Relaxed structures: In4TeSeS2

Shear strain was applied to In4TeSeS2 between [1-100] and [0001]. The strain is the decrease of the right angle between them, in hundredths of a radian. Only the atoms relaxed in the strained cells.

In4TeSeS2 (R3m), relaxed in LDA (CP2K):
{"group": "R3m", "cell": {"a": 3.982, "c": 48.779}, "sites": [["In", "3a", 0, 0, 0.0038], ["In", "3a", 0, 0, 0.06], ["In", "3a", 0, 0, 0.499], ["In", "3a", 0, 0, 0.5555], ["S", "3a", 0, 0, 0.4159], ["S", "3a", 0, 0, 0.9114], ["Se", "3a", 0, 0, 0.8064], ["Te", "3a", 0, 0, 0.3057]]}

In4TeSeS2 (R3m), +1.12% shear strain between [1-100] and [0001], relaxed in PBE+D3(BJ) (VASP):
{"group": "Cm", "cell": {"a": 6.986, "b": 4.033, "c": 16.628, "beta": 97.41}, "sites": [["In", "2a", 0.4413, 0.5, 0.8205], ["In", "2a", 0.445, 0, 0.3324], ["In", "2a", 0.4959, 0.5, 0.9895], ["In", "2a", 0.4999, 0, 0.5022], ["S", "2a", 0.0873, 0.5, 0.7537], ["S", "2a", 0.0909, 0, 0.2654], ["Se", "2a", 0.1905, 0, 0.5798], ["Te", "2a", 0.1916, 0.5, 0.0835]]}

In4TeSeS2 (R3m), +1.12% shear strain between [1-100] and [0001], relaxed in LDA (CP2K):
{"group": "Cm", "cell": {"a": 6.896, "b": 3.981, "c": 16.403, "beta": 97.41}, "sites": [["In", "2a", 0.0001, 0.5, 0.503], ["In", "2a", 0.4411, 0.5, 0.82], ["In", "2a", 0.4455, 0, 0.3335], ["In", "2a", 0.4955, 0.5, 0.9887], ["S", "2a", 0.0869, 0.5, 0.7524], ["S", "2a", 0.0913, 0, 0.2657], ["Se", "2a", 0.1907, 0, 0.5808], ["Te", "2a", 0.1911, 0.5, 0.0828]]}

In4TeSeS2 (R3m), +2.25% shear strain between [1-100] and [0001], relaxed in PBE+D3(BJ) (VASP):
{"group": "Cm", "cell": {"a": 6.986, "b": 4.033, "c": 16.603, "beta": 96.77}, "sites": [["In", "2a", 0.4425, 0.5, 0.8205], ["In", "2a", 0.4461, 0, 0.3324], ["In", "2a", 0.4952, 0.5, 0.9895], ["In", "2a", 0.4989, 0, 0.5022], ["S", "2a", 0.0901, 0.5, 0.7537], ["S", "2a", 0.0937, 0, 0.2654], ["Se", "2a", 0.1874, 0, 0.5798], ["Te", "2a", 0.1884, 0.5, 0.0834]]}

In4TeSeS2 (R3m), +2.25% shear strain between [1-100] and [0001], relaxed in LDA (CP2K):
{"group": "Cm", "cell": {"a": 6.896, "b": 3.981, "c": 16.378, "beta": 96.78}, "sites": [["In", "2a", 0.4425, 0.5, 0.82], ["In", "2a", 0.4468, 0, 0.3335], ["In", "2a", 0.4947, 0.5, 0.9887], ["In", "2a", 0.499, 0, 0.503], ["S", "2a", 0.0899, 0.5, 0.7525], ["S", "2a", 0.0942, 0, 0.2658], ["Se", "2a", 0.1876, 0, 0.5808], ["Te", "2a", 0.1878, 0.5, 0.0828]]}

In4TeSeS2 (R3m), +3.38% shear strain between [1-100] and [0001], relaxed in PBE+D3(BJ) (VASP):
{"group": "Cm", "cell": {"a": 6.987, "b": 4.033, "c": 16.578, "beta": 96.14}, "sites": [["In", "2a", 0.4437, 0.5, 0.8205], ["In", "2a", 0.4475, 0, 0.3324], ["In", "2a", 0.4944, 0.5, 0.9895], ["In", "2a", 0.4976, 0, 0.5022], ["S", "2a", 0.093, 0.5, 0.7538], ["S", "2a", 0.0968, 0, 0.2654], ["Se", "2a", 0.1841, 0, 0.5797], ["Te", "2a", 0.1851, 0.5, 0.0834]]}

In4TeSeS2 (R3m), +3.38% shear strain between [1-100] and [0001], relaxed in LDA (CP2K):
{"group": "Cm", "cell": {"a": 6.897, "b": 3.981, "c": 16.353, "beta": 96.14}, "sites": [["In", "2a", 0.4439, 0.5, 0.82], ["In", "2a", 0.4482, 0, 0.3335], ["In", "2a", 0.4937, 0.5, 0.9886], ["In", "2a", 0.4978, 0, 0.5029], ["S", "2a", 0.093, 0.5, 0.7525], ["S", "2a", 0.0973, 0, 0.2658], ["Se", "2a", 0.1843, 0, 0.5807], ["Te", "2a", 0.1843, 0.5, 0.0827]]}
